Relaxed structures: MnNiTi2O6

In MnNiTi2O6, one Ti atom in 8 (site 1 of 2) was replaced by V, Ga or Hf. All runs used one cell of 40 atoms, in which the atoms and the lattice relaxed.

MnNiTi2O6 (R3), spin-polarized, not the ground state, relaxed in PBEsol (VASP):
{"group": "R3", "cell": {"a": 5.042, "c": 13.839}, "sites": [["Mn", "3a", 0, 0, 0.6445], ["Ni", "3a", 0, 0, 0.3494], ["O", "9b", 0.0086, 0.3147, 0.7546], ["O", "9b", 0.0426, 0.6901, 0.9149], ["Ti", "3a", 0, 0, 0.1448], ["Ti", "3a", 0, 0, 0.8535]]}

V substituting for Ti (site 1 of 2) in MnNiTi2O6 (R3), 1 in 8, spin-polarized, not the ground state, relaxed in PBEsol (VASP):
{"group": "R3", "cell": {"a": 10.045, "c": 13.871}, "sites": [["Mn", "3a", 0, 0, 0.3548], ["Mn", "9b", 0.1673, 0.8325, 0.6875], ["Ni", "3a", 0, 0, 0.6499], ["Ni", "9b", 0.0007, 0.5011, 0.65], ["O", "9b", 0.0041, 0.8467, 0.2453], ["O", "9b", 0.0045, 0.3473, 0.2459], ["O", "9b", 0.011, 0.8273, 0.5791], ["O", "9b", 0.0193, 0.6751, 0.0854], ["O", "9b", 0.0205, 0.1764, 0.0853], ["O", "9b", 0.1531, 0.0066, 0.7531], ["O", "9b", 0.1555, 0.4805, 0.0865], ["O", "9b", 0.1684, 0.1557, 0.9115], ["Ti", "3a", 0, 0, 0.1468], ["Ti", "9b", 0.1658, 0.3345, 0.4798], ["Ti", "9b", 0.1663, 0.8329, 0.188], ["V", "3a", 0, 0, 0.8536]]}

Ga substituting for Ti (site 1 of 2) in MnNiTi2O6 (R3), 1 in 8, spin-polarized, not the ground state, relaxed in PBEsol (VASP):
{"group": "R3", "cell": {"a": 10.057, "c": 13.808}, "sites": [["Ga", "3a", 0, 0, 0.8596], ["Mn", "3a", 0, 0, 0.3551], ["Mn", "9b", 0.1672, 0.335, 0.6857], ["Ni", "3a", 0, 0, 0.6519], ["Ni", "9b", 0.0001, 0.5013, 0.6502], ["O", "9b", 0.0049, 0.8476, 0.2453], ["O", "9b", 0.0049, 0.3465, 0.246], ["O", "9b", 0.0097, 0.8299, 0.5785], ["O", "9b", 0.018, 0.6741, 0.0847], ["O", "9b", 0.0207, 0.1766, 0.0849], ["O", "9b", 0.1551, 0.0029, 0.7519], ["O", "9b", 0.1559, 0.4795, 0.0853], ["O", "9b", 0.1695, 0.6858, 0.582], ["Ti", "3a", 0, 0, 0.1463], ["Ti", "9b", 0.1663, 0.8319, 0.188], ["Ti", "9b", 0.1668, 0.3364, 0.479]]}

Hf substituting for Ti (site 1 of 2) in MnNiTi2O6 (R3), 1 in 8, spin-polarized, not the ground state, relaxed in PBEsol (VASP):
{"group": "R3", "cell": {"a": 10.154, "c": 13.847}, "sites": [["Hf", "3a", 0, 0, 0.857], ["Mn", "3a", 0, 0, 0.355], ["Mn", "9b", 0.0023, 0.5007, 0.3568], ["Ni", "3a", 0, 0, 0.6486], ["Ni", "9b", 0.1675, 0.8315, 0.9841], ["O", "9b", 0.0045, 0.3467, 0.2445], ["O", "9b", 0.0057, 0.8485, 0.2451], ["O", "9b", 0.0066, 0.8303, 0.5777], ["O", "9b", 0.0218, 0.1759, 0.0846], ["O", "9b", 0.0228, 0.6772, 0.0852], ["O", "9b", 0.1561, 0.4792, 0.0846], ["O", "9b", 0.1613, 0.6832, 0.5809], ["O", "9b", 0.1619, 0.0161, 0.7513], ["Ti", "3a", 0, 0, 0.1462], ["Ti", "9b", 0.0013, 0.4997, 0.8551], ["Ti", "9b", 0.0065, 0.5051, 0.1468]]}
